Crystal record: Na2LiBi3S6 (C2/m)

This crystal was derived from NaBiS2 (R-3m) by replacing 33.3% of the Na by Li in an ordered pattern.

The geometry is from PBE (our DFT code, 420 eV cutoff) under symmetry constraints. Single-point runs followed with the hybrid HSE06@PBE (GPAW). Values from the machine-learned potential PET-OMat-S follow a separate relaxation.

Computing times, on virtual CPUs of a shared Intel Xeon (Granite Rapids) server
Method | k-points | One run
PBE (our DFT code) | 4×4×4 | 90 s on 1 CPU
r2SCAN (our DFT code) | 4×4×4 | 56 s on 1 CPU
HSE06@PBE (GPAW) | 3×3×2 | not given
PET-OMat-S | n/a | under 1 s on 1 CPU
One run is the wall time to compute the 12-atom cell from scratch, at fixed geometry with those k-points, plus any analysis of its bands, orbitals and charges, which differs between methods.

Spin-orbit coupling is left out of the properties listed below, though the crystal holds Bi. The formation energy's elemental references include the S8 molecule.

The crystal is monoclinic (C2/m). Its primitive cell in extended XYZ format, in Å:
12
Lattice="-6.0725 -3.506 -0.006 6.0702 -3.5019 0.003 2.0292 1.1716 6.6622" pbc="T T T"
Li 0.001 -4.67 3.328
Na 2.023 -1.161 3.331
Na -2.019 -1.172 3.328
S -0.002 -2.394 1.641
S 1.971 -5.811 1.641
S 4.091 -2.309 1.62
S 6.076 -3.441 5.021
S 1.984 -3.526 5.043
S -1.969 -3.53 5.015
Bi 0.002 -0.003 0
Bi 2.023 -3.503 0
Bi -2.027 -3.501 -0.003

Property | PBE | HSE06@PBE | PET-OMat-S
Band gap (eV) | 1.43 | 2.07 | n/a
Formation energy (eV/atom) | −0.752 | n/a | −0.740
Volume per atom (Å³) | 23.61 | n/a | 23.59
Bulk modulus (GPa) | 41 | n/a | 41

In PBE the gap is indirect; the valence edge is mainly S p; the conduction edge is mainly Bi p and S s. Local-orbital optB88-vdW in the program SIESTA disagrees on the formation energy, giving −0.985 eV/atom.

At 0 K, PBE finds it unstable, with imaginary vibration at the zone centre (down to 54i cm⁻¹).